CaBi2S4 (C2/m)

This crystal was derived from CaBi2O4 (C2/m) by replacing O by S.

How was it computed?
The geometry is from r2SCAN (our DFT code, 500 eV cutoff) under symmetry constraints. Single-point runs followed with the hybrid HSE06 (our DFT code). Values from PBEsol (our DFT code) and the machine-learned potential SevenNet-0 follow a separate relaxation.

Computing times, on virtual CPUs of a shared AMD EPYC server
Method | k-points | One run
r2SCAN (our DFT code) | 8×8×4 | 65 s on 1 CPU
PBEsol (our DFT code) | 8×8×4 | 53 s on 1 CPU
r2SCAN+D4 (our DFT code) | 8×8×4 | 37 s on 1 CPU
TASK (VASP) | 8×8×4 | not given
DD-r2SCANH (VASP) | 4×4×2 | not given
HSE06 (our DFT code) | 4×4×2 | 52 s on 1 CPU
SevenNet-0 | n/a | under 1 s on 1 CPU
One run is the wall time to compute the 7-atom cell from scratch, at fixed geometry with those k-points, plus any analysis of its bands, orbitals and charges, which differs between methods. One run of DD-r2SCANH (VASP) leaves out the run for its permittivity.

Spin-orbit coupling is left out of the properties listed below, though the crystal holds Bi. The formation energy's elemental references include the S8 molecule.

Where are the atoms?
data_CaBi2S4
_symmetry_space_group_name_H-M 'C2/m'
_symmetry_Int_Tables_number 12
_cell_length_a 13.665
_cell_length_b 4.033
_cell_length_c 7.454
_cell_angle_alpha 90
_cell_angle_beta 103.05
_cell_angle_gamma 90
loop_
_atom_site_label
_atom_site_fract_x
_atom_site_fract_y
_atom_site_fract_z
S1 0.1394 0 0.3451
S2 0.3727 0 0.0884
Ca1 0 0 0
Bi1 0.7482 0 0.2462

Ca has 6 S at 2.83 to 2.84 Å; Bi has 6 S at 2.66 to 3.09 Å.

What does the calculation predict?
Band gap (eV): r2SCAN gives 1.70, HSE06 gives 2.05, PBEsol gives 1.34
Formation energy (eV/atom): r2SCAN gives −1.026, PBEsol gives −0.914, SevenNet-0 gives −0.875
Volume per atom (Å³): r2SCAN gives 28.58, PBEsol gives 27.39, SevenNet-0 gives 28.72
Mean static permittivity: r2SCAN gives 24.5, PBEsol gives 25.6
Bulk modulus (GPa): PBEsol gives 30, SevenNet-0 gives 21
Harmonic-mean electron mass (m_e): r2SCAN gives 0.337, PBEsol gives 0.293

In r2SCAN the gap is indirect; the valence edge is mainly S p; the conduction edge is mainly Bi p.

What is known of its stability?
At 0 K, r2SCAN finds no imaginary vibration at the zone centre.